Relaxed structures: Hf2Ta2SSe7

In Hf2Ta2SSe7, every Hf atom was replaced by Ti, Nb, Sn or Pt. Each began in the structure of Hf2Ta2SSe7, and the atoms and the lattice relaxed within its symmetry.

Hf2Ta2SSe7 (P3m1), relaxed in rev-vdW-DF2 (VASP):
{"group": "P3m1", "cell": {"a": 3.588, "c": 24.596}, "sites": [["Hf", "1b", "1/3", "2/3", 0.2475], ["Hf", "1b", "1/3", "2/3", 0.5018], ["S", "1a", 0, 0, 0.9362], ["Se", "1a", 0, 0, 0.1804], ["Se", "1a", 0, 0, 0.435], ["Se", "1a", 0, 0, 0.6884], ["Se", "1c", "2/3", "1/3", 0.0602], ["Se", "1c", "2/3", "1/3", 0.3143], ["Se", "1c", "2/3", "1/3", 0.5689], ["Se", "1c", "2/3", "1/3", 0.8195], ["Ta", "1b", "1/3", "2/3", 0.7539], ["Ta", "1b", "1/3", "2/3", 0.994]]}

Ti2Ta2SSe7 (P3m1), relaxed in rev-vdW-DF2 (VASP):
{"group": "P3m1", "cell": {"a": 3.477, "c": 24.404}, "sites": [["S", "1a", 0, 0, 0.9368], ["Se", "1a", 0, 0, 0.1865], ["Se", "1a", 0, 0, 0.4347], ["Se", "1a", 0, 0, 0.6824], ["Se", "1c", "2/3", "1/3", 0.0658], ["Se", "1c", "2/3", "1/3", 0.315], ["Se", "1c", "2/3", "1/3", 0.5631], ["Se", "1c", "2/3", "1/3", 0.8186], ["Ta", "1b", "1/3", "2/3", 0.7504], ["Ta", "1b", "1/3", "2/3", 0.9972], ["Ti", "1b", "1/3", "2/3", 0.2509], ["Ti", "1b", "1/3", "2/3", 0.4986]]}

Nb2Ta2SSe7 (P3m1), relaxed in rev-vdW-DF2 (VASP):
{"group": "P3m1", "cell": {"a": 3.447, "c": 24.929}, "sites": [["Nb", "1b", "1/3", "2/3", 0.2491], ["Nb", "1b", "1/3", "2/3", 0.5004], ["S", "1a", 0, 0, 0.9353], ["Se", "1a", 0, 0, 0.1814], ["Se", "1a", 0, 0, 0.4328], ["Se", "1a", 0, 0, 0.6856], ["Se", "1c", "2/3", "1/3", 0.0627], ["Se", "1c", "2/3", "1/3", 0.3166], ["Se", "1c", "2/3", "1/3", 0.5681], ["Se", "1c", "2/3", "1/3", 0.8201], ["Ta", "1b", "1/3", "2/3", 0.7528], ["Ta", "1b", "1/3", "2/3", 0.995]]}

Sn2Ta2SSe7 (P3m1), relaxed in rev-vdW-DF2 (VASP):
{"group": "P3m1", "cell": {"a": 3.655, "c": 24.633}, "sites": [["S", "1a", 0, 0, 0.9359], ["Se", "1a", 0, 0, 0.1773], ["Se", "1a", 0, 0, 0.4366], ["Se", "1a", 0, 0, 0.6912], ["Se", "1c", "2/3", "1/3", 0.0572], ["Se", "1c", "2/3", "1/3", 0.3128], ["Se", "1c", "2/3", "1/3", 0.5721], ["Se", "1c", "2/3", "1/3", 0.8197], ["Sn", "1b", "1/3", "2/3", 0.2451], ["Sn", "1b", "1/3", "2/3", 0.5043], ["Ta", "1b", "1/3", "2/3", 0.7554], ["Ta", "1b", "1/3", "2/3", 0.9923]]}

Pt2Ta2SSe7 (P3m1), relaxed in rev-vdW-DF2 (VASP):
{"group": "P3m1", "cell": {"a": 3.601, "c": 23.349}, "sites": [["Pt", "1b", "1/3", "2/3", 0.2546], ["Pt", "1b", "1/3", "2/3", 0.4949], ["S", "1a", 0, 0, 0.9394], ["Se", "1a", 0, 0, 0.1947], ["Se", "1a", 0, 0, 0.4352], ["Se", "1a", 0, 0, 0.6788], ["Se", "1c", "2/3", "1/3", 0.0694], ["Se", "1c", "2/3", "1/3", 0.3143], ["Se", "1c", "2/3", "1/3", 0.5548], ["Se", "1c", "2/3", "1/3", 0.8165], ["Ta", "1b", "1/3", "2/3", 0.7476], ["Ta", "1b", "1/3", "2/3", 0.9999]]}

Ti2Ta2SSe7 (P3m1), held on the lattice of Hf2Ta2SSe7, relaxed in r2SCAN+D3(BJ) (VASP):
{"group": "P3m1", "cell": {"a": 3.604, "c": 24.695}, "sites": [["S", "1a", 0, 0, 0.9405], ["Se", "1a", 0, 0, 0.1899], ["Se", "1a", 0, 0, 0.4382], ["Se", "1a", 0, 0, 0.6863], ["Se", "1c", "2/3", "1/3", 0.062], ["Se", "1c", "2/3", "1/3", 0.3115], ["Se", "1c", "2/3", "1/3", 0.5597], ["Se", "1c", "2/3", "1/3", 0.8148], ["Ta", "1b", "1/3", "2/3", 0.7505], ["Ta", "1b", "1/3", "2/3", 0.9971], ["Ti", "1b", "1/3", "2/3", 0.2509], ["Ti", "1b", "1/3", "2/3", 0.4987]]}

Ti2Ta2SSe7 (P3m1), held on the lattice of Hf2Ta2SSe7, relaxed in rev-vdW-DF2 (VASP):
{"group": "P3m1", "cell": {"a": 3.588, "c": 24.595}, "sites": [["S", "1a", 0, 0, 0.9392], ["Se", "1a", 0, 0, 0.1886], ["Se", "1a", 0, 0, 0.4368], ["Se", "1a", 0, 0, 0.6847], ["Se", "1c", "2/3", "1/3", 0.0636], ["Se", "1c", "2/3", "1/3", 0.3128], ["Se", "1c", "2/3", "1/3", 0.561], ["Se", "1c", "2/3", "1/3", 0.8162], ["Ta", "1b", "1/3", "2/3", 0.7503], ["Ta", "1b", "1/3", "2/3", 0.9972], ["Ti", "1b", "1/3", "2/3", 0.2509], ["Ti", "1b", "1/3", "2/3", 0.4987]]}
